Relaxed structures: MoS2Cl3

One point defect at a time was put into MoS2Cl3: Cl vacancy (site 2 of 3); Mo-on-Cl antisite (site 3 of 3). The perfect cell has 24 atoms. Its lattice was held, and the atoms relaxed.

MoS2Cl3 (P21/c), relaxed in r2SCAN+D3(BJ):
{"group": "P2_1/c", "cell": {"a": 6.174, "b": 7.226, "c": 13.315, "beta": 115.63}, "sites": [["Cl", "4e", 0.2704, 0.1476, 0.41], ["Cl", "4e", 0.2717, 0.1609, 0.6476], ["Cl", "4e", 0.349, 0.5772, 0.3799], ["Mo", "4e", 0.2014, 0.0991, 0.0067], ["S", "4e", 0.1676, 0.5567, 0.6615], ["S", "4e", 0.1918, 0.7294, 0.5509]]}

MoS2Cl3 (P21/c), relaxed in rVV10:
{"group": "P2_1/c", "cell": {"a": 6.248, "b": 7.197, "c": 13.321, "beta": 115.97}, "sites": [["Cl", "4e", 0.2699, 0.1415, 0.4083], ["Cl", "4e", 0.2737, 0.1549, 0.6501], ["Cl", "4e", 0.3463, 0.5801, 0.3778], ["Mo", "4e", 0.2014, 0.1019, 0.007], ["S", "4e", 0.1702, 0.5589, 0.6644], ["S", "4e", 0.1948, 0.733, 0.5514]]}

MoS2Cl3 (P21/c), relaxed in r2SCAN+rVV10:
{"group": "P2_1/c", "cell": {"a": 6.171, "b": 7.211, "c": 13.299, "beta": 115.64}, "sites": [["Cl", "4e", 0.2705, 0.1466, 0.41], ["Cl", "4e", 0.2717, 0.1605, 0.6481], ["Cl", "4e", 0.3487, 0.5774, 0.3796], ["Mo", "4e", 0.2014, 0.0992, 0.0068], ["S", "4e", 0.1678, 0.5573, 0.6618], ["S", "4e", 0.192, 0.7302, 0.5508]]}

A neutral Cl vacancy (site 2 of 3) in MoS2Cl3 (P21/c), 24-atom cell, spin-polarized, relaxed in r2SCAN+D3(BJ):
23
Lattice="6.1743 0 0.0321 0 7.2256 0 0.3515 0 12.0063" pbc="T T T"
S 0.89 1.689 0.821
Cl 4.046 2.542 1.176
Cl 3.314 6.674 1.449
S 0.163 0.173 1.915
S 3.071 4.002 4.046
Cl 2.391 1.145 4.245
Cl 6.058 3.053 4.545
Cl 5.39 6.141 4.895
S 2.307 5.259 5.385
Mo 1.99 2.887 5.919
Mo 4.4 4.317 6.062
S 4.083 1.948 6.612
Cl 0.996 1.065 7.074
Cl 0.333 4.164 7.416
Cl 4.008 6.058 7.741
S 3.312 3.211 7.937
S 6.377 6.788 10.068
Cl 5.923 2.48 10.348
Cl 3.326 0.683 10.508
Cl 2.61 4.683 11.079
S 5.77 5.572 11.539
Mo 1.685 6.709 11.911
Mo 5.402 0.733 11.969

A neutral Cl vacancy (site 2 of 3) in MoS2Cl3 (P21/c), 24-atom cell, spin-polarized, relaxed in rVV10:
23
Lattice="6.2483 0 0.0313 0 7.1968 0 0.3544 0 11.9772" pbc="T T T"
S 0.913 1.707 0.829
Cl 4.091 2.567 1.201
Cl 3.356 6.617 1.475
S 0.167 0.172 1.945
S 3.11 4.008 3.997
Cl 2.424 1.102 4.204
Cl 6.132 3.038 4.498
Cl 5.461 6.17 4.867
S 2.319 5.268 5.365
Mo 2.018 2.86 5.898
Mo 4.453 4.324 6.046
S 4.151 1.918 6.594
Cl 1 1.023 7.073
Cl 0.342 4.17 7.421
Cl 4.05 6.075 7.756
S 3.358 3.185 7.948
S 6.452 6.738 10.013
Cl 5.978 2.502 10.292
Cl 3.354 0.685 10.466
Cl 2.637 4.605 11.051
S 5.826 5.514 11.513
Mo 5.465 0.741 11.941
Mo 1.703 6.659 11.886

A neutral Cl vacancy (site 2 of 3) in MoS2Cl3 (P21/c), 24-atom cell, spin-polarized, relaxed in r2SCAN+rVV10:
23
Lattice="6.1704 0 0.0324 0 7.2106 0 0.352 0 11.9912" pbc="T T T"
S 0.892 1.692 0.818
Cl 4.043 2.543 1.175
Cl 3.314 6.66 1.45
S 0.163 0.177 1.917
S 3.067 3.998 4.039
Cl 2.393 1.139 4.235
Cl 6.053 3.045 4.537
Cl 5.386 6.136 4.891
S 2.303 5.253 5.382
Mo 1.989 2.88 5.911
Mo 4.396 4.307 6.056
S 4.082 1.938 6.602
Cl 0.993 1.054 7.065
Cl 0.332 4.155 7.411
Cl 4.002 6.046 7.74
S 3.31 3.199 7.931
S 6.374 6.769 10.052
Cl 5.922 2.478 10.328
Cl 3.324 0.685 10.493
Cl 2.613 4.669 11.06
S 5.767 5.555 11.528
Mo 1.686 6.695 11.898
Mo 5.4 0.732 11.954

A neutral Mo-on-Cl antisite (site 3 of 3) in MoS2Cl3 (P21/c), 24-atom cell, spin-polarized, relaxed in r2SCAN+D3(BJ):
24
Lattice="6.1743 0 0.0321 0 7.2256 0 0.3515 0 12.0063" pbc="T T T"
Mo 5.163 0.814 0.144
Mo 1.044 6.419 0.373
S 1.161 1.642 0.75
Cl 4.239 2.66 1.278
Cl 3.423 6.614 1.254
Cl 0.577 4.685 1.838
S 0.222 0.539 2.164
S 3.063 4.137 3.936
Cl 2.651 1.192 4.223
Cl 6.199 2.966 4.446
Cl 5.494 6.219 4.948
S 2.464 5.349 5.416
Mo 2.086 2.964 5.838
Mo 4.555 4.201 5.8
S 4.102 1.986 6.678
Cl 1.04 1.19 7.042
Cl 0.356 4.257 7.344
S 3.411 3.507 7.788
Cl 3.527 6.478 8.392
S 0.885 0.119 10.203
Cl 4.224 1.788 10.313
Mo 3.444 6.752 10.697
S 5.659 5.782 10.885
Cl 2.457 4.566 11.033

A neutral Mo-on-Cl antisite (site 3 of 3) in MoS2Cl3 (P21/c), 24-atom cell, spin-polarized, relaxed in rVV10:
24
Lattice="6.2483 0 0.0313 0 7.1968 0 0.3544 0 11.9772" pbc="T T T"
Mo 5.217 0.803 0.159
Mo 1.056 6.386 0.382
S 1.171 1.673 0.766
Cl 4.246 2.657 1.304
Cl 3.48 6.544 1.28
Cl 0.562 4.626 1.846
S 0.227 0.547 2.206
S 3.094 4.135 3.891
Cl 2.68 1.143 4.193
Cl 6.259 2.938 4.428
Cl 5.559 6.244 4.927
S 2.472 5.357 5.396
Mo 2.105 2.937 5.823
Mo 4.602 4.205 5.785
S 4.16 1.956 6.668
Cl 1.035 1.154 7.05
Cl 0.354 4.265 7.361
S 3.447 3.495 7.795
Cl 3.575 6.463 8.326
S 0.945 0.154 10.154
Cl 4.333 1.812 10.253
Mo 3.496 6.738 10.655
S 5.725 5.73 10.823
Cl 2.486 4.518 10.981

A neutral Mo-on-Cl antisite (site 3 of 3) in MoS2Cl3 (P21/c), 24-atom cell, spin-polarized, relaxed in r2SCAN+rVV10:
24
Lattice="6.1704 0 0.0324 0 7.2106 0 0.352 0 11.9912" pbc="T T T"
Mo 5.16 0.814 0.144
Mo 1.043 6.405 0.376
S 1.162 1.644 0.749
Cl 4.233 2.661 1.276
Cl 3.422 6.598 1.257
Cl 0.572 4.673 1.843
S 0.221 0.543 2.166
S 3.061 4.134 3.927
Cl 2.653 1.188 4.209
Cl 6.193 2.956 4.439
Cl 5.493 6.212 4.939
S 2.461 5.344 5.412
Mo 2.084 2.958 5.828
Mo 4.552 4.193 5.793
S 4.101 1.977 6.667
Cl 1.039 1.18 7.031
Cl 0.356 4.248 7.339
S 3.408 3.497 7.781
Cl 3.528 6.462 8.378
S 0.891 0.12 10.187
Cl 4.225 1.787 10.296
Mo 3.44 6.738 10.684
S 5.655 5.763 10.874
Cl 2.455 4.55 11.022
